Relaxed structures: InGaSSe

Hydrostatic pressure was applied to InGaSSe. The atoms and the lattice relaxed at each pressure.

InGaSSe (P-6m2), at 2 GPa, relaxed in PBE+D3(BJ) (GPAW):
{"group": "P-6m2", "cell": {"a": 3.758, "c": 15.67}, "sites": [["Ga", "2h", "1/3", "2/3", 0.4222], ["In", "2g", 0, 0, 0.0875], ["S", "2g", 0, 0, 0.3579], ["Se", "2h", "1/3", "2/3", 0.178]]}

InGaSSe (P-6m2), at 4 GPa, relaxed in PBE+D3(BJ) (GPAW):
{"group": "P-6m2", "cell": {"a": 3.714, "c": 15.415}, "sites": [["Ga", "2h", "1/3", "2/3", 0.4215], ["In", "2g", 0, 0, 0.0881], ["S", "2g", 0, 0, 0.3555], ["Se", "2h", "1/3", "2/3", 0.1809]]}

InGaSSe (P-6m2), at 6 GPa, relaxed in PBE+D3(BJ) (GPAW):
{"group": "P-6m2", "cell": {"a": 3.675, "c": 15.24}, "sites": [["Ga", "2h", "1/3", "2/3", 0.4212], ["In", "2g", 0, 0, 0.0884], ["S", "2g", 0, 0, 0.3538], ["Se", "2h", "1/3", "2/3", 0.183]]}
